Relaxed structures: Ni2Ge

One point defect at a time was put into Ni2Ge: Ge-on-Ni antisite (13-fold site); Ni vacancy (12-fold site); Ge vacancy (site 1 of 2). The perfect cell has 27 atoms. Its lattice was held, and the atoms relaxed.

A neutral Ge-on-Ni antisite (13-fold site) in Ni2Ge (P-62m), 27-atom cell, relaxed in r2SCAN:
{"group": "Amm2", "cell": {"a": 8.687, "b": 11.217, "c": 6.476}, "sites": [["Ge", "2a", 0, 0, 0.3774], ["Ge", "2a", 0, 0, 0.9567], ["Ge", "4c", 0.3324, 0, 0.9942], ["Ge", "4e", 0.5, 0.1664, 0.4968], ["Ge", "8f", 0.1789, 0.1839, 0.513], ["Ni", "2b", 0.5, 0, 0.7112], ["Ni", "4c", 0.1663, 0, 0.6792], ["Ni", "4c", 0.3437, 0, 0.3735], ["Ni", "4d", 0, 0.1923, 0.8141], ["Ni", "4e", 0.5, 0.1439, 0.1391], ["Ni", "8f", 0.1569, 0.1282, 0.1631], ["Ni", "8f", 0.3345, 0.186, 0.8141]]}

A neutral Ge-on-Ni antisite (13-fold site) in Ni2Ge (P-62m), 27-atom cell, relaxed in PBEsol:
{"group": "Amm2", "cell": {"a": 8.545, "b": 11.252, "c": 6.496}, "sites": [["Ge", "2a", 0, 0, 0.3757], ["Ge", "2a", 0, 0, 0.9581], ["Ge", "4c", 0.3333, 0, 0.9946], ["Ge", "4e", 0.5, 0.1663, 0.4967], ["Ge", "8f", 0.178, 0.1835, 0.5128], ["Ni", "2b", 0.5, 0, 0.7087], ["Ni", "4c", 0.1666, 0, 0.6789], ["Ni", "4c", 0.3436, 0, 0.3716], ["Ni", "4d", 0, 0.1909, 0.8143], ["Ni", "4e", 0.5, 0.1458, 0.1407], ["Ni", "8f", 0.1579, 0.1299, 0.1633], ["Ni", "8f", 0.334, 0.1849, 0.8149]]}

A neutral Ge-on-Ni antisite (13-fold site) in Ni2Ge (P-62m), 27-atom cell, relaxed in r2SCAN+rVV10+SOC:
{"group": "Amm2", "cell": {"a": 8.634, "b": 11.194, "c": 6.463}, "sites": [["Ge", "2a", 0, 0, 0.3773], ["Ge", "2a", 0, 0, 0.9571], ["Ge", "4c", 0.3325, 0, 0.9941], ["Ge", "4e", 0.5, 0.1664, 0.4969], ["Ge", "8f", 0.1787, 0.1837, 0.5129], ["Ni", "2b", 0.5, 0, 0.7107], ["Ni", "4c", 0.1664, 0, 0.6794], ["Ni", "4c", 0.3433, 0, 0.3734], ["Ni", "4d", 0, 0.1921, 0.8141], ["Ni", "4e", 0.5, 0.144, 0.1394], ["Ni", "8f", 0.1571, 0.1286, 0.163], ["Ni", "8f", 0.3345, 0.186, 0.8142]]}

A neutral Ni vacancy (12-fold site) in Ni2Ge (P-62m), 27-atom cell, relaxed in r2SCAN:
{"group": "Amm2", "cell": {"a": 8.687, "b": 11.217, "c": 6.476}, "sites": [["Ge", "2b", 0.5, 0, 0.0104], ["Ge", "4c", 0.1588, 0, 0.9855], ["Ge", "4d", 0, 0.1623, 0.5036], ["Ge", "8f", 0.3314, 0.1658, 0.502], ["Ni", "2b", 0.5, 0, 0.3768], ["Ni", "4c", 0.1624, 0, 0.3817], ["Ni", "4c", 0.3422, 0, 0.718], ["Ni", "4d", 0, 0.1434, 0.1421], ["Ni", "4e", 0.5, 0.1922, 0.8179], ["Ni", "8f", 0.1614, 0.1856, 0.8069], ["Ni", "8f", 0.3249, 0.142, 0.1425]]}

A neutral Ni vacancy (12-fold site) in Ni2Ge (P-62m), 27-atom cell, relaxed in PBEsol:
{"group": "Amm2", "cell": {"a": 8.545, "b": 11.252, "c": 6.496}, "sites": [["Ge", "2b", 0.5, 0, 0.0082], ["Ge", "4c", 0.1595, 0, 0.9863], ["Ge", "4d", 0, 0.161, 0.5055], ["Ge", "8f", 0.3316, 0.1658, 0.5015], ["Ni", "2b", 0.5, 0, 0.3736], ["Ni", "4c", 0.1628, 0, 0.3787], ["Ni", "4c", 0.3421, 0, 0.7142], ["Ni", "4d", 0, 0.145, 0.1438], ["Ni", "4e", 0.5, 0.1908, 0.8175], ["Ni", "8f", 0.1618, 0.1851, 0.8091], ["Ni", "8f", 0.3264, 0.1436, 0.1435]]}

A neutral Ni vacancy (12-fold site) in Ni2Ge (P-62m), 27-atom cell, relaxed in r2SCAN+rVV10+SOC:
{"group": "Amm2", "cell": {"a": 8.634, "b": 11.194, "c": 6.463}, "sites": [["Ge", "2b", 0.5, 0, 0.01], ["Ge", "4c", 0.1586, 0, 0.9851], ["Ge", "4d", 0, 0.1619, 0.5043], ["Ge", "8f", 0.3314, 0.1658, 0.5019], ["Ni", "2b", 0.5, 0, 0.3763], ["Ni", "4c", 0.1626, 0, 0.3812], ["Ni", "4c", 0.3421, 0, 0.7173], ["Ni", "4d", 0, 0.1437, 0.1426], ["Ni", "4e", 0.5, 0.1919, 0.8176], ["Ni", "8f", 0.1615, 0.1856, 0.8074], ["Ni", "8f", 0.3251, 0.1422, 0.1426]]}

A neutral Ge vacancy (site 1 of 2) in Ni2Ge (P-62m), 27-atom cell, relaxed in r2SCAN:
{"group": "P-62m", "cell": {"a": 6.476, "c": 8.687}, "sites": [["Ge", "2d", "1/3", "2/3", 0.5], ["Ge", "2e", 0, 0, 0.3217], ["Ge", "4h", "1/3", "2/3", 0.1632], ["Ni", "3f", 0, 0.6167, 0], ["Ni", "3g", 0, 0.2772, 0.5], ["Ni", "6i", 0, 0.2663, 0.146], ["Ni", "6i", 0, 0.6185, 0.3276]]}

A neutral Ge vacancy (site 1 of 2) in Ni2Ge (P-62m), 27-atom cell, relaxed in PBEsol:
{"group": "P-62m", "cell": {"a": 6.496, "c": 8.545}, "sites": [["Ge", "2d", "1/3", "2/3", 0.5], ["Ge", "2e", 0, 0, 0.3227], ["Ge", "4h", "1/3", "2/3", 0.1639], ["Ni", "3f", 0, 0.6193, 0], ["Ni", "3g", 0, 0.2809, 0.5], ["Ni", "6i", 0, 0.2699, 0.1481], ["Ni", "6i", 0, 0.6208, 0.3277]]}

A neutral Ge vacancy (site 1 of 2) in Ni2Ge (P-62m), 27-atom cell, relaxed in r2SCAN+rVV10+SOC:
{"group": "P-62m", "cell": {"a": 6.463, "c": 8.634}, "sites": [["Ge", "2d", "1/3", "2/3", 0.5], ["Ge", "2e", 0, 0, 0.3221], ["Ge", "4h", "1/3", "2/3", 0.1633], ["Ni", "3f", 0, 0.6172, 0], ["Ni", "3g", 0, 0.2779, 0.5], ["Ni", "6i", 0, 0.2665, 0.1462], ["Ni", "6i", 0, 0.6186, 0.3278]]}
